Crystal record: Rb2Pt3Se2S2 (Cmmm)

This crystal was built from Rb2Pt3S4 (Fmmm) by making a 2 + 2 superlattice of S and Se (001) planes.

r2SCAN: meta-GGA DFT (VASP), gave the structure
HSE06@PBE: hybrid DFT (GPAW), at the r2SCAN geometry
PBEsol: plane-wave DFT (VASP), relaxed for itself

Computing times, on virtual CPUs of a shared Intel Xeon server
Method | k-points | One run
r2SCAN (VASP) | 4×4×2 | not given
r2SCAN (GPAW) | 4×4×2 | 14 min on 8 CPUs
PBEsol (VASP) | 4×4×2 | not given
MS2 (GPAW) | 4×4×2 | 14 min on 8 CPUs
HSE06@PBE (GPAW) | 2×2×1 | 98 s on 4 CPUs
One run is the wall time to compute the 18-atom cell from scratch, at fixed geometry with those k-points, plus any analysis of its bands, orbitals and charges, which differs between methods.

Spin-orbit coupling is left out of the properties listed below, though the crystal holds Pt. The formation energy's elemental references include the S8 molecule.

The crystal is orthorhombic (Cmmm). Its primitive cell in extended XYZ format, in Å:
18
Lattice="6.4418 -0.0215 0 -3.1476 5.6205 0 0 0 13.2655" pbc="T T T"
Se 3.253 1.855 5.019
Se 0.041 3.744 8.246
Se 3.253 1.855 8.246
Se 0.041 3.744 5.019
S -1.546 4.678 11.805
S 4.84 0.921 1.461
S -1.546 4.678 1.461
S 4.84 0.921 11.805
Rb 0 0 4.628
Rb 1.647 2.8 11.355
Rb 1.647 2.8 1.91
Rb 0 0 8.637
Pt -1.574 2.81 0
Pt 3.221 -0.011 6.633
Pt 3.221 -0.011 0
Pt -1.574 2.81 6.633
Pt 0 0 0
Pt 1.647 2.8 6.633

Property | Method and value
Band gap (eV) | r2SCAN gives 1.40, HSE06@PBE gives 2.10, PBEsol gives 1.11
Formation energy (eV/atom) | r2SCAN gives −0.826, PBEsol gives −0.691
Volume per atom (Å³) | r2SCAN gives 26.63, PBEsol gives 25.84
Harmonic-mean electron mass (m_e) | r2SCAN gives 0.792, PBEsol gives 0.763

In r2SCAN the gap is indirect; the valence edge is mainly Pt d and Se p; the conduction edge is mainly Pt d.

At 0 K, PBEsol finds no imaginary vibration at the zone centre.